Trigonal EuIr2As2 from first principles

The starting structure is that of SrIr2P2 (P3221), with Sr replaced by Eu, and P replaced by As.

Method
VASP relaxed the atoms and the lattice in PBE+U, with PBE PAW potentials (As, Eu, Ir), a 520 eV cutoff, Gaussian smearing of 0.1 eV, U = 6 eV on Eu f and 5×5×4 k-points along the computed cell's own vectors. The spins are collinear and spin–orbit coupling is left out, so no moment has an orbital part. An atom's moment is the part within a sphere round it, so the atoms' moments needn't add up to the cell's. In a test, a search of spin orders like the one below ended with antiparallel spins for three in four known antiferromagnets, and with parallel ones for seven in eight ferromagnets.

Computing times, on virtual CPUs of a shared Intel Xeon server
Method | k-points | Work | Runs | Total CPU time
PBE+U (VASP) | 5×5×4 | 1 cell of 15 atoms, relaxed | 4 | 8.6 h
A total includes any relaxation, mostly from another method's geometry, and further runs for band edges, spin states, other properties or references, whose cells and meshes can differ.

A machine-learned potential finds that the relaxed structure, once disturbed, distorts and gains about 10 meV per atom or more. The PBE+U formation energy is against the pure elements, each relaxed by the same method, and has no fitted corrections. In a test on known compounds, such values lay typically 0.05 eV per atom from measured enthalpies, and over 0.18 in one case of ten. It doesn't show whether the crystal is stable against other compounds.

Results
Net spin moment of the 15-atom cell: PBE+U gives 21.00 μB
Formation energy: PBE+U gives −0.612 eV/atom
Volume: PBE+U gives 21.02 Å³ per atom

In PBE+U the state given has parallel spins, and a gap at the computed k-points. Its spins started with sizes of 7 μB on Eu. The crystal was first relaxed from a start with parallel spins, and one other pattern of signs was then tried at that geometry. The first state is the one given. The other had antiparallel spins that don't cancel, with a net moment of 7.00 μB for this cell, and lay within 1 meV per atom of Eu of it, above or below. So small a difference leaves the true order open. The relaxation kept the symmetry of the atoms and their starting spins. Any distortions of under 0.02 Å were then averaged out.

Structure
The crystal is trigonal, P3221 (No. 154), with a = 7.023 Å, c = 7.379 Å. These and the sites are of the conventional cell, and the computed one has 15 atoms.

Element | Site | Position | Spin moment in PBE+U (μB)
As | 6c | 0.1158, 0.3406, 0.1223 | −0.01
Eu | 3b | 0.6043, 0, 0.1667 | 6.72
Ir | 3b | 0.1270, 0, 0.1667 | −0.01
Ir | 3a | 0, 0.5177, 1/3 | −0.03